Relaxed structures: W5Al2C3

In W5Al2C3, one W atom in 20 (site 3 of 3) was replaced by Mo or Re. All runs used one cell of 40 atoms, in which the atoms and the lattice relaxed.

W5Al2C3 (R-3m), relaxed in r2SCAN+rVV10 (doubtful: the cell's symmetry or starting geometry may have kept it from a lower structure):
{"group": "R-3m", "cell": {"a": 3.006, "c": 48.502}, "sites": [["Al", "6c", 0, 0, 0.403], ["C", "3a", 0, 0, 0], ["C", "6c", 0, 0, 0.1396], ["W", "3b", 0, 0, 0.5], ["W", "6c", 0, 0, 0.2181], ["W", "6c", 0, 0, 0.3081]]}

Mo substituting for W (site 3 of 3) in W5Al2C3 (R-3m), 1 in 20, relaxed in r2SCAN (doubtful: the cells may differ in a second way, such as a distortion that only some of them made, so their differences needn't come from the stated change):
{"group": "R3m", "cell": {"a": 6.021, "c": 48.623}, "sites": [["Al", "3a", 0, 0, 0.4031], ["Al", "3a", 0, 0, 0.5975], ["Al", "9b", 0.0008, 0.5004, 0.4028], ["Al", "9b", 0.1683, 0.3366, 0.9304], ["C", "3a", 0, 0, 0], ["C", "3a", 0, 0, 0.1413], ["C", "3a", 0, 0, 0.8634], ["C", "9b", 0.0024, 0.5012, 0], ["C", "9b", 0.0035, 0.5018, 0.8596], ["C", "9b", 0.009, 0.5045, 0.1388], ["Mo", "3a", 0, 0, 0.6918], ["W", "3a", 0, 0, 0.2161], ["W", "3a", 0, 0, 0.3079], ["W", "3a", 0, 0, 0.5021], ["W", "3a", 0, 0, 0.7813], ["W", "9b", 0.0013, 0.5006, 0.3084], ["W", "9b", 0.006, 0.503, 0.7814], ["W", "9b", 0.0085, 0.5042, 0.2193], ["W", "9b", 0.0326, 0.5163, 0.4995], ["W", "9b", 0.1669, 0.3338, 0.025]]}

Mo substituting for W (site 3 of 3) in W5Al2C3 (R-3m), 1 in 20, relaxed in PBEsol (doubtful: the cells may differ in a second way, such as a distortion that only some of them made, so their differences needn't come from the stated change):
{"group": "R3m", "cell": {"a": 6.013, "c": 48.272}, "sites": [["Al", "3a", 0, 0, 0.4026], ["Al", "3a", 0, 0, 0.5968], ["Al", "9b", 0.0008, 0.5004, 0.403], ["Al", "9b", 0.1672, 0.3345, 0.9305], ["C", "3a", 0, 0, 0.1369], ["C", "3a", 0, 0, 0.8585], ["C", "3a", 0, 0, 0.9999], ["C", "9b", 0.1679, 0.3357, 0.3334], ["C", "9b", 0.1685, 0.3371, 0.4738], ["C", "9b", 0.1701, 0.3403, 0.1944], ["Mo", "3a", 0, 0, 0.3084], ["W", "3a", 0, 0, 0.2182], ["W", "3a", 0, 0, 0.4991], ["W", "3a", 0, 0, 0.6922], ["W", "3a", 0, 0, 0.7833], ["W", "9b", 0.001, 0.5005, 0.3083], ["W", "9b", 0.1671, 0.3342, 0.0249], ["W", "9b", 0.1696, 0.3391, 0.5516], ["W", "9b", 0.1707, 0.3414, 0.1146], ["W", "9b", 0.1804, 0.3607, 0.8335]]}

Mo substituting for W (site 3 of 3) in W5Al2C3 (R-3m), 1 in 20, relaxed in r2SCAN+rVV10 (doubtful: the cells may differ in a second way, such as a distortion that only some of them made, so their differences needn't come from the stated change):
{"group": "R3m", "cell": {"a": 6.006, "c": 48.573}, "sites": [["Al", "3a", 0, 0, 0.4031], ["Al", "3a", 0, 0, 0.5975], ["Al", "9b", 0.0006, 0.5003, 0.4028], ["Al", "9b", 0.1681, 0.3362, 0.9304], ["C", "3a", 0, 0, 0], ["C", "3a", 0, 0, 0.1414], ["C", "3a", 0, 0, 0.8635], ["C", "9b", 0.0024, 0.5012, 0], ["C", "9b", 0.0035, 0.5017, 0.8596], ["C", "9b", 0.0085, 0.5043, 0.1388], ["Mo", "3a", 0, 0, 0.6919], ["W", "3a", 0, 0, 0.2163], ["W", "3a", 0, 0, 0.3078], ["W", "3a", 0, 0, 0.5018], ["W", "3a", 0, 0, 0.7812], ["W", "9b", 0.0013, 0.5006, 0.3083], ["W", "9b", 0.0061, 0.5031, 0.7814], ["W", "9b", 0.0085, 0.5043, 0.2193], ["W", "9b", 0.0318, 0.5159, 0.4996], ["W", "9b", 0.1669, 0.3339, 0.0251]]}

Mo substituting for W (site 3 of 3) in W5Al2C3 (R-3m), 1 in 20, relaxed in HSE06 (doubtful: the cells may differ in a second way, such as a distortion that only some of them made, so their differences needn't come from the stated change):
{"group": "R3m", "cell": {"a": 6.02, "c": 48.268}, "sites": [["Al", "3a", 0, 0, 0.4024], ["Al", "3a", 0, 0, 0.5969], ["Al", "9b", 0.0057, 0.5028, 0.4029], ["Al", "9b", 0.1669, 0.3337, 0.9307], ["C", "3a", 0, 0, 0.0001], ["C", "3a", 0, 0, 0.1365], ["C", "3a", 0, 0, 0.8582], ["C", "9b", 0.1676, 0.3352, 0.3333], ["C", "9b", 0.1679, 0.3358, 0.4739], ["C", "9b", 0.1709, 0.3418, 0.1945], ["Mo", "3a", 0, 0, 0.3086], ["W", "3a", 0, 0, 0.2189], ["W", "3a", 0, 0, 0.4979], ["W", "3a", 0, 0, 0.6917], ["W", "3a", 0, 0, 0.7849], ["W", "9b", 0.1669, 0.3338, 0.6418], ["W", "9b", 0.1676, 0.3352, 0.0247], ["W", "9b", 0.171, 0.3421, 0.5513], ["W", "9b", 0.1717, 0.3435, 0.1144], ["W", "9b", 0.1824, 0.3649, 0.8338]]}

Re substituting for W (site 3 of 3) in W5Al2C3 (R-3m), 1 in 20, relaxed in r2SCAN (doubtful: the cells may differ in a second way, such as a distortion that only some of them made, so their differences needn't come from the stated change):
{"group": "R3m", "cell": {"a": 6.013, "c": 48.644}, "sites": [["Al", "3a", 0, 0, 0.4025], ["Al", "3a", 0, 0, 0.5969], ["Al", "9b", 0.0036, 0.5018, 0.5973], ["Al", "9b", 0.0128, 0.5064, 0.4028], ["C", "3a", 0, 0, 0.0004], ["C", "3a", 0, 0, 0.1364], ["C", "3a", 0, 0, 0.8584], ["C", "9b", 0.0013, 0.5007, 0.0002], ["C", "9b", 0.1669, 0.3339, 0.4736], ["C", "9b", 0.1699, 0.3399, 0.1946], ["Re", "3a", 0, 0, 0.6919], ["W", "3a", 0, 0, 0.2195], ["W", "3a", 0, 0, 0.3079], ["W", "3a", 0, 0, 0.4979], ["W", "3a", 0, 0, 0.7845], ["W", "9b", 0.1667, 0.3335, 0.6419], ["W", "9b", 0.1682, 0.3363, 0.0252], ["W", "9b", 0.1702, 0.3405, 0.5517], ["W", "9b", 0.1711, 0.3423, 0.1136], ["W", "9b", 0.183, 0.366, 0.8337]]}

Re substituting for W (site 3 of 3) in W5Al2C3 (R-3m), 1 in 20, relaxed in PBEsol (doubtful: the cells may differ in a second way, such as a distortion that only some of them made, so their differences needn't come from the stated change):
{"group": "R3m", "cell": {"a": 6.011, "c": 48.233}, "sites": [["Al", "3a", 0, 0, 0.4032], ["Al", "3a", 0, 0, 0.5974], ["Al", "9b", 0.1682, 0.3363, 0.7361], ["Al", "9b", 0.1725, 0.345, 0.9304], ["C", "3a", 0, 0, 0.1419], ["C", "3a", 0, 0, 0.8635], ["C", "3a", 0, 0, 0.9996], ["C", "9b", 0.0032, 0.5016, 0.1388], ["C", "9b", 0.167, 0.3341, 0.1929], ["C", "9b", 0.1674, 0.3348, 0.3331], ["Re", "3a", 0, 0, 0.3086], ["W", "3a", 0, 0, 0.2157], ["W", "3a", 0, 0, 0.5006], ["W", "3a", 0, 0, 0.692], ["W", "3a", 0, 0, 0.7809], ["W", "9b", 0, 0.5, 0.6914], ["W", "9b", 0.0027, 0.5013, 0.3081], ["W", "9b", 0.0079, 0.5039, 0.7821], ["W", "9b", 0.0089, 0.5045, 0.2191], ["W", "9b", 0.0269, 0.5134, 0.5001]]}

Re substituting for W (site 3 of 3) in W5Al2C3 (R-3m), 1 in 20, relaxed in r2SCAN+rVV10 (doubtful: the cells may differ in a second way, such as a distortion that only some of them made, so their differences needn't come from the stated change):
{"group": "R3m", "cell": {"a": 5.991, "c": 48.659}, "sites": [["Al", "3a", 0, 0, 0.4032], ["Al", "3a", 0, 0, 0.5975], ["Al", "9b", 0.1686, 0.3373, 0.736], ["Al", "9b", 0.173, 0.346, 0.9305], ["C", "3a", 0, 0, 0.1417], ["C", "3a", 0, 0, 0.8637], ["C", "3a", 0, 0, 0.9997], ["C", "9b", 0.0056, 0.5028, 0.1387], ["C", "9b", 0.1667, 0.3335, 0.1931], ["C", "9b", 0.1673, 0.3346, 0.3331], ["Re", "3a", 0, 0, 0.308], ["W", "3a", 0, 0, 0.2156], ["W", "3a", 0, 0, 0.5017], ["W", "3a", 0, 0, 0.6922], ["W", "3a", 0, 0, 0.7803], ["W", "9b", 0.0001, 0.5, 0.6916], ["W", "9b", 0.0028, 0.5014, 0.308], ["W", "9b", 0.0075, 0.5037, 0.7816], ["W", "9b", 0.0091, 0.5046, 0.2199], ["W", "9b", 0.0325, 0.5162, 0.4997]]}

Re substituting for W (site 3 of 3) in W5Al2C3 (R-3m), 1 in 20, relaxed in HSE06 (doubtful: the cells may differ in a second way, such as a distortion that only some of them made, so their differences needn't come from the stated change):
{"group": "R3m", "cell": {"a": 6.019, "c": 48.193}, "sites": [["Al", "3a", 0, 0, 0.403], ["Al", "3a", 0, 0, 0.5976], ["Al", "9b", 0.1699, 0.3399, 0.7359], ["Al", "9b", 0.1735, 0.347, 0.9306], ["C", "3a", 0, 0, 0.142], ["C", "3a", 0, 0, 0.8636], ["C", "3a", 0, 0, 0.9994], ["C", "9b", 0, 0.5, 0.8596], ["C", "9b", 0.0055, 0.5027, 0.1388], ["C", "9b", 0.1679, 0.3359, 0.3332], ["Re", "3a", 0, 0, 0.3089], ["W", "3a", 0, 0, 0.215], ["W", "3a", 0, 0, 0.5019], ["W", "3a", 0, 0, 0.6921], ["W", "3a", 0, 0, 0.7803], ["W", "9b", 0.0008, 0.5004, 0.691], ["W", "9b", 0.0041, 0.5021, 0.3083], ["W", "9b", 0.0092, 0.5046, 0.7824], ["W", "9b", 0.0103, 0.5051, 0.2194], ["W", "9b", 0.0312, 0.5156, 0.4996]]}
